Relaxed structures: Na2LiNi3O6

Films of Na2LiNi3O6 with (001) faces were cut to different thicknesses. Each has the bulk's composition, and bare surfaces. Indices refer to the conventional cell of the ordered crystal (P-1). The in-plane lattice was held at the bulk's, and all atoms relaxed.

Na2LiNi3O6 (P-1), spin-polarized, relaxed in PBEsol:
{"group": "P-1", "cell": {"a": 2.985, "b": 6.061, "c": 6.613, "alpha": 72.89, "beta": 78.37, "gamma": 86.81}, "sites": [["Li", "1c", 0, 0.5, 0], ["Na", "2i", 0.3322, 0.1687, 0.3308], ["Ni", "1a", 0, 0, 0], ["Ni", "2i", 0.3297, 0.6635, 0.3321], ["O", "2i", 0.1334, 0.1112, 0.6978], ["O", "2i", 0.2018, 0.5574, 0.6421], ["O", "2i", 0.4501, 0.76, 0.0273]]}

The (001) surface of Na2LiNi3O6 (P-1), 6.2 Å film, spin-polarized, relaxed in PBEsol:
12
Lattice="6.0605 0.0072 0 -0.1676 2.9792 0 0 0 17.4365" pbc="T T F"
Na 0.281 0.282 6.442
O 4.475 1.789 6.632
Ni 3.39 0.256 6.777
O 2.077 1.688 6.823
O 0.521 0.381 8.683
Ni 1.779 1.76 8.718
Li 4.809 1.764 8.718
O 3.204 0.159 8.753
O 1.481 1.832 10.614
Ni 0.335 0.284 10.659
O 5.144 1.738 10.804
Na 3.444 0.259 10.994

The (001) surface of Na2LiNi3O6 (P-1), 12.4 Å film, spin-polarized, relaxed in PBEsol:
24
Lattice="6.0605 0.0072 0 -0.1676 2.9792 0 0 0 23.6344" pbc="T T F"
Na 0.263 0.268 6.454
O 4.455 1.781 6.586
Ni 3.358 0.248 6.725
O 2.016 1.673 6.808
Li 4.87 1.863 8.615
O 3.201 0.123 8.668
Ni 1.787 1.73 8.701
O 0.436 0.388 8.831
O 1.627 1.796 10.575
Ni 0.423 0.367 10.749
Na 3.507 0.381 10.799
O 5.13 1.919 10.955
O 0.374 0.382 12.68
Na 1.997 1.919 12.835
Ni 5.081 1.934 12.885
O 3.877 0.505 13.059
O 5.068 1.913 14.804
Ni 3.717 0.57 14.933
Li 0.634 0.438 15.02
O 2.303 2.177 14.966
O 3.488 0.627 16.827
Ni 2.146 2.053 16.909
O 1.049 0.52 17.048
Na 5.241 2.033 17.18

The (001) surface of Na2LiNi3O6 (P-1), 18.6 Å film, spin-polarized, relaxed in PBEsol:
36
Lattice="6.0605 0.0072 0 -0.1676 2.9792 0 0 0 29.8322" pbc="T T F"
Na 0.267 0.273 6.448
O 4.458 1.786 6.581
Ni 3.361 0.253 6.721
O 2.02 1.678 6.803
Li 4.874 1.871 8.609
O 3.205 0.126 8.664
Ni 1.788 1.737 8.698
O 0.44 0.392 8.824
O 1.628 1.797 10.576
Ni 0.428 0.372 10.748
Na 3.501 0.39 10.792
O 5.128 1.931 10.951
O 0.375 0.385 12.699
Na 1.996 1.939 12.861
Ni 5.068 1.934 12.86
O 3.834 0.511 13.046
O 5.05 1.919 14.748
Li 0.695 0.537 14.916
Ni 3.725 0.541 14.916
O 2.233 2.141 15.084
O 3.616 0.57 16.786
Ni 2.215 2.127 16.973
Na 5.287 2.122 16.971
O 1.015 0.689 17.133
O 2.155 2.129 18.881
Na 3.95 0.691 19.04
Ni 0.962 0.702 19.084
O 5.655 2.264 19.256
O 0.95 0.682 21.008
Ni 5.495 2.324 21.135
O 4.245 0.955 21.168
Li 2.409 2.189 21.223
O 5.263 2.382 23.029
Ni 4.089 0.828 23.111
O 2.825 2.274 23.252
Na 1.123 0.801 23.384
